Relaxed structures: Sr6PtBi2

In Sr6PtBi2, one Sr atom in 18 (11-fold site) was replaced by K or Hf. All runs used one cell of 27 atoms, in which the atoms and the lattice relaxed.

Sr6PtBi2 (P-62m), relaxed in r2SCAN+D3(BJ)-ATM:
{"group": "P-62m", "cell": {"a": 8.837, "c": 4.778}, "sites": [["Bi", "2d", "1/3", "2/3", 0.5], ["Pt", "1a", 0, 0, 0], ["Sr", "3f", 0, 0.4049, 0], ["Sr", "3g", 0, 0.7577, 0.5]]}

Sr6PtBi2 (P-62m), relaxed in HSE06:
{"group": "P-62m", "cell": {"a": 8.93, "c": 4.81}, "sites": [["Bi", "2c", "1/3", "2/3", 0], ["Pt", "1b", 0, 0, 0.5], ["Sr", "3f", 0, 0.2421, 0], ["Sr", "3g", 0, 0.595, 0.5]]}

K substituting for Sr (11-fold site) in Sr6PtBi2 (P-62m), 1 in 18, relaxed in r2SCAN:
27
Lattice="4.4287 -7.7473 -4.8107 -8.8507 0 -4.8044 4.4287 7.7473 -4.8107" pbc="T T T"
Pt 0.054 0 -14.387
Sr 1.088 -1.87 -11.993
Sr 1.088 1.87 -11.993
Sr -1.814 -3.096 -9.617
Pt -0.271 0 -9.643
K 3.693 0 -9.649
Sr -1.814 3.096 -9.617
Bi 0.037 -5.092 -7.276
Sr 1.106 -1.851 -7.297
Sr 6.657 0 -7.287
Sr 1.106 1.851 -7.297
Bi 0.037 5.092 -7.276
Bi -4.42 -2.582 -7.196
Bi 4.44 -2.643 -7.174
Sr -2.163 0 -7.17
Bi -4.42 2.582 -7.196
Bi 4.44 2.643 -7.174
Sr 2.615 -4.542 -4.795
Sr -1.722 -3.089 -4.818
Sr -5.259 0 -4.781
Pt 0.031 0 -4.817
Sr 3.559 0 -4.804
Sr -1.722 3.089 -4.818
Sr 2.615 4.542 -4.795
Sr 1.073 -1.856 -2.355
Sr -2.164 0 -2.365
Sr 1.073 1.856 -2.355

K substituting for Sr (11-fold site) in Sr6PtBi2 (P-62m), 1 in 18, relaxed in PBEsol:
27
Lattice="4.3878 -7.661 -4.729 -8.7732 0 -4.7269 4.3878 7.661 -4.729" pbc="T T T"
Pt 0.042 0 -14.15
Sr 1.068 -1.847 -11.781
Sr 1.068 1.847 -11.781
Sr -1.805 -3.043 -9.451
Pt -0.284 0 -9.475
K 3.659 0 -9.494
Sr -1.805 3.043 -9.451
Bi 0.036 -5.035 -7.165
Sr 1.091 -1.825 -7.176
Sr 6.594 0 -7.166
Sr 1.091 1.825 -7.176
Bi 0.036 5.035 -7.165
Bi -4.386 -2.558 -7.068
Bi 4.395 -2.612 -7.052
Bi -4.386 2.558 -7.068
Bi 4.395 2.612 -7.052
Sr -2.15 0 -7.032
Sr 2.601 -4.513 -4.719
Sr -1.695 -3.058 -4.74
Sr -5.237 0 -4.701
Pt 0.033 0 -4.738
Sr 3.533 0 -4.72
Sr -1.695 3.058 -4.74
Sr 2.601 4.513 -4.719
Sr -2.131 0 -2.35
Sr 1.069 -1.837 -2.321
Sr 1.069 1.837 -2.321

K substituting for Sr (11-fold site) in Sr6PtBi2 (P-62m), 1 in 18, relaxed in HSE06:
27
Lattice="4.4469 -7.798 -4.8131 -8.8822 0 -4.8023 4.4469 7.798 -4.8131" pbc="T T T"
Pt 0.064 0 -14.39
Sr 1.096 -1.886 -12.01
Sr 1.096 1.886 -12.01
K 3.699 0 -9.653
Sr -1.814 -3.121 -9.621
Pt -0.267 0 -9.645
Sr -1.814 3.121 -9.621
Bi 0.042 -5.124 -7.281
Sr 1.113 -1.867 -7.286
Sr 6.681 0 -7.296
Sr 1.113 1.867 -7.286
Bi 0.042 5.124 -7.281
Bi 4.461 -2.663 -7.169
Bi -4.429 -2.596 -7.2
Sr -2.165 0 -7.162
Bi -4.429 2.596 -7.2
Bi 4.461 2.663 -7.169
Sr 2.62 -4.569 -4.796
Sr -1.733 -3.115 -4.816
Sr -5.273 0 -4.784
Pt 0.038 0 -4.818
Sr 3.571 0 -4.801
Sr -1.733 3.115 -4.816
Sr 2.62 4.569 -4.796
Sr 1.078 -1.869 -2.356
Sr -2.172 0 -2.363
Sr 1.078 1.869 -2.356

Hf substituting for Sr (11-fold site) in Sr6PtBi2 (P-62m), 1 in 18, relaxed in r2SCAN:
27
Lattice="4.4115 -7.654 -4.7328 -8.925 0 -4.8301 4.4115 7.654 -4.7328" pbc="T T T"
Sr 0.984 -1.836 -11.84
Sr 0.984 1.836 -11.84
Sr -1.945 -3.272 -9.554
Sr -1.945 3.272 -9.554
Hf 3.347 0 -9.502
Pt 0.816 0 -9.424
Sr 6.605 0 -7.416
Bi 4.368 -2.494 -7.274
Bi 4.368 2.494 -7.274
Bi -4.507 -2.522 -7.197
Sr -2.164 0 -7.223
Bi -4.507 2.522 -7.197
Sr 1.055 -1.87 -7.039
Sr 1.055 1.87 -7.039
Bi -0.142 -5.206 -6.948
Bi -0.142 5.206 -6.948
Pt -8.844 0 -4.857
Sr 2.668 -4.5 -4.771
Sr -5.36 0 -4.771
Pt -0.247 0 -4.759
Sr 3.697 0 -4.812
Sr 2.668 4.5 -4.771
Sr -1.939 -3.047 -4.744
Sr -1.939 3.047 -4.744
Sr 1.021 -1.824 -2.47
Sr 1.021 1.824 -2.47
Sr -2.25 0 -2.256

Hf substituting for Sr (11-fold site) in Sr6PtBi2 (P-62m), 1 in 18, relaxed in PBEsol:
27
Lattice="4.3856 -7.5635 -4.6392 -8.8481 0 -4.7116 4.3856 7.5635 -4.6392" pbc="T T T"
Sr 1.012 -1.822 -11.575
Sr 1.012 1.822 -11.575
Sr -1.901 -3.242 -9.35
Sr -1.901 3.242 -9.35
Pt 0.75 0 -9.22
Hf 3.31 0 -9.246
Bi 4.341 -2.436 -7.195
Sr 6.633 0 -7.187
Bi 4.341 2.436 -7.195
Sr -2.127 0 -7.142
Bi -4.459 -2.48 -7.049
Bi -4.459 2.48 -7.049
Sr 1.038 -1.858 -6.888
Sr 1.038 1.858 -6.888
Bi -0.132 -5.151 -6.749
Bi -0.132 5.151 -6.749
Sr 3.665 0 -4.754
Sr 2.709 -4.46 -4.68
Pt -8.746 0 -4.73
Sr -5.317 0 -4.658
Pt -0.276 0 -4.663
Sr 2.709 4.46 -4.68
Sr -1.94 -2.955 -4.631
Sr -1.94 2.955 -4.631
Sr 1.019 -1.806 -2.446
Sr 1.019 1.806 -2.446
Sr -2.227 0 -2.149

Hf substituting for Sr (11-fold site) in Sr6PtBi2 (P-62m), 1 in 18, relaxed in r2SCAN+D3(BJ)-ATM:
27
Lattice="4.3885 -7.6036 -4.7053 -8.8687 0 -4.7927 4.3885 7.6036 -4.7053" pbc="T T T"
Sr 0.992 -1.829 -11.774
Sr 0.992 1.829 -11.774
Sr -1.917 -3.242 -9.493
Sr -1.917 3.242 -9.493
Pt 0.782 0 -9.369
Hf 3.323 0 -9.428
Sr 6.588 0 -7.334
Bi -4.473 -2.505 -7.151
Bi 4.347 -2.473 -7.235
Sr -2.145 0 -7.196
Bi -4.473 2.505 -7.151
Bi 4.347 2.473 -7.235
Sr 1.047 -1.863 -6.995
Sr 1.047 1.863 -6.995
Bi -0.131 -5.163 -6.906
Bi -0.131 5.163 -6.906
Pt -8.794 0 -4.821
Sr 3.66 0 -4.786
Sr 2.655 -4.476 -4.742
Sr -1.929 -3.027 -4.712
Sr -5.311 0 -4.738
Pt -0.228 0 -4.723
Sr -1.929 3.027 -4.712
Sr 2.655 4.476 -4.742
Sr 1.019 -1.818 -2.448
Sr 1.019 1.818 -2.448
Sr -2.24 0 -2.235

Hf substituting for Sr (11-fold site) in Sr6PtBi2 (P-62m), 1 in 18, relaxed in HSE06:
27
Lattice="4.4414 -7.6744 -4.7352 -8.9801 0 -4.8275 4.4414 7.6744 -4.7352" pbc="T T T"
Sr 1.006 -1.845 -11.853
Sr 1.006 1.845 -11.853
Sr -1.939 -3.276 -9.555
Sr -1.939 3.276 -9.555
Hf 3.364 0 -9.492
Pt 0.837 0 -9.433
Sr 6.675 0 -7.397
Bi 4.385 -2.466 -7.3
Bi 4.385 2.466 -7.3
Bi -4.535 -2.53 -7.204
Sr -2.187 0 -7.207
Bi -4.535 2.53 -7.204
Sr 1.05 -1.879 -7.033
Sr 1.05 1.879 -7.033
Bi -0.144 -5.242 -6.926
Bi -0.144 5.242 -6.926
Pt -8.902 0 -4.857
Sr 2.701 -4.513 -4.774
Sr -5.384 0 -4.777
Pt -0.251 0 -4.757
Sr 3.704 0 -4.811
Sr 2.701 4.513 -4.774
Sr -1.958 -3.061 -4.742
Sr -1.958 3.061 -4.742
Sr 1.025 -1.835 -2.475
Sr 1.025 1.835 -2.475
Sr -2.257 0 -2.264
